Relaxed structures: VOF2

In VOF2, every V atom was replaced by Ti, Cr or Nb. Each began in the structure of VOF2, and the atoms and the lattice relaxed within its symmetry.

VOF2 (C2/c), spin-polarized, unstable to distortion according to a learned potential, relaxed in r2SCAN (VASP):
{"group": "C2/c", "cell": {"a": 8.488, "b": 5.147, "c": 5.321, "beta": 125.0}, "sites": [["F", "8f", 0.1998, 0.0643, 0.7644], ["O", "4e", 0, 0.3313, 0.25], ["V", "4d", 0.25, 0.25, 0.5]]}

VOF2 (C2/c), spin-polarized, unstable to distortion according to a learned potential, relaxed in PBEsol (GPAW):
{"group": "C2/c", "cell": {"a": 8.574, "b": 5.177, "c": 5.313, "beta": 125.41}, "sites": [["F", "8f", 0.203, 0.0563, 0.7595], ["O", "4e", 0, 0.3231, 0.25], ["V", "4d", 0.25, 0.25, 0.5]]}

VOF2 (C2/c), spin-polarized, unstable to distortion according to a learned potential, relaxed in AM05 (SIESTA):
{"group": "C2/c", "cell": {"a": 8.5, "b": 5.118, "c": 5.308, "beta": 125.28}, "sites": [["F", "8f", 0.1979, 0.0598, 0.7575], ["O", "4e", 0, 0.3308, 0.25], ["V", "4d", 0.25, 0.25, 0.5]]}

TiOF2 (C2/c), unstable to distortion according to a learned potential, relaxed in r2SCAN (VASP):
{"group": "C2/c", "cell": {"a": 8.813, "b": 5.312, "c": 5.449, "beta": 125.71}, "sites": [["F", "8f", 0.205, 0.0461, 0.7511], ["O", "4e", 0, 0.3254, 0.25], ["Ti", "4d", 0.25, 0.25, 0.5]]}

TiOF2 (C2/c), unstable to distortion according to a learned potential, relaxed in PBEsol (GPAW):
{"group": "C2/c", "cell": {"a": 8.719, "b": 5.246, "c": 5.412, "beta": 125.34}, "sites": [["F", "8f", 0.2003, 0.051, 0.7512], ["O", "4e", 0, 0.3338, 0.25], ["Ti", "4d", 0.25, 0.25, 0.5]]}

TiOF2 (C2/c), unstable to distortion according to a learned potential, relaxed in AM05 (SIESTA):
{"group": "C2/c", "cell": {"a": 8.775, "b": 5.285, "c": 5.433, "beta": 125.64}, "sites": [["F", "8f", 0.2029, 0.0489, 0.7516], ["O", "4e", 0, 0.3282, 0.25], ["Ti", "4d", 0.25, 0.25, 0.5]]}

CrOF2 (C2/c), spin-polarized, relaxed in r2SCAN (VASP):
{"group": "C2/c", "cell": {"a": 8.352, "b": 5.025, "c": 5.212, "beta": 124.34}, "sites": [["Cr", "4d", 0.25, 0.25, 0.5], ["F", "8f", 0.1942, 0.0703, 0.7647], ["O", "4e", 0, 0.3355, 0.25]]}

CrOF2 (C2/c), spin-polarized, relaxed in PBEsol (GPAW):
{"group": "C2/c", "cell": {"a": 8.291, "b": 5.006, "c": 5.178, "beta": 124.39}, "sites": [["Cr", "4d", 0.25, 0.25, 0.5], ["F", "8f", 0.1957, 0.0732, 0.7692], ["O", "4e", 0, 0.3308, 0.25]]}

CrOF2 (C2/c), spin-polarized, relaxed in AM05 (SIESTA):
{"group": "C2/c", "cell": {"a": 8.285, "b": 5.007, "c": 5.193, "beta": 124.54}, "sites": [["Cr", "4d", 0.25, 0.25, 0.5], ["F", "8f", 0.1946, 0.0734, 0.7681], ["O", "4e", 0, 0.3317, 0.25]]}

NbOF2 (P4/mmm), relaxed in r2SCAN (VASP):
{"group": "P4/mmm", "cell": {"a": 4.083, "c": 3.843}, "sites": [["F", "2e", 0, 0.5, 0.5], ["Nb", "1d", 0.5, 0.5, 0.5], ["O", "1c", 0.5, 0.5, 0]]}

NbOF2 (started in P4/mmm), relaxed in PBEsol (GPAW):
{"group": "Cmmm", "cell": {"a": 5.718, "b": 5.719, "c": 3.825}, "sites": [["F", "4f", 0.25, 0.25, 0.5], ["Nb", "2d", 0, 0, 0.5], ["O", "2a", 0, 0, 0]]}

TiOF2 (C2/c), held on the lattice of VOF2, relaxed in r2SCAN (VASP):
{"group": "C2/c", "cell": {"a": 8.487, "b": 5.147, "c": 5.321, "beta": 125.0}, "sites": [["F", "8f", 0.1876, 0.0626, 0.7511], ["O", "4e", 0, 0.3567, 0.25], ["Ti", "4d", 0.25, 0.25, 0.5]]}

TiOF2 (C2/c), held on the lattice of VOF2, relaxed in PBEsol (GPAW):
{"group": "C2/c", "cell": {"a": 8.577, "b": 5.178, "c": 5.315, "beta": 125.44}, "sites": [["F", "8f", 0.1902, 0.0586, 0.7493], ["O", "4e", 0, 0.3523, 0.25], ["Ti", "4d", 0.25, 0.25, 0.5]]}

TiOF2 (C2/c), held on the lattice of VOF2, relaxed in AM05 (SIESTA):
{"group": "C2/c", "cell": {"a": 8.504, "b": 5.124, "c": 5.306, "beta": 125.26}, "sites": [["F", "8f", 0.1861, 0.0642, 0.7504], ["O", "4e", 0, 0.3586, 0.25], ["Ti", "4d", 0.25, 0.25, 0.5]]}
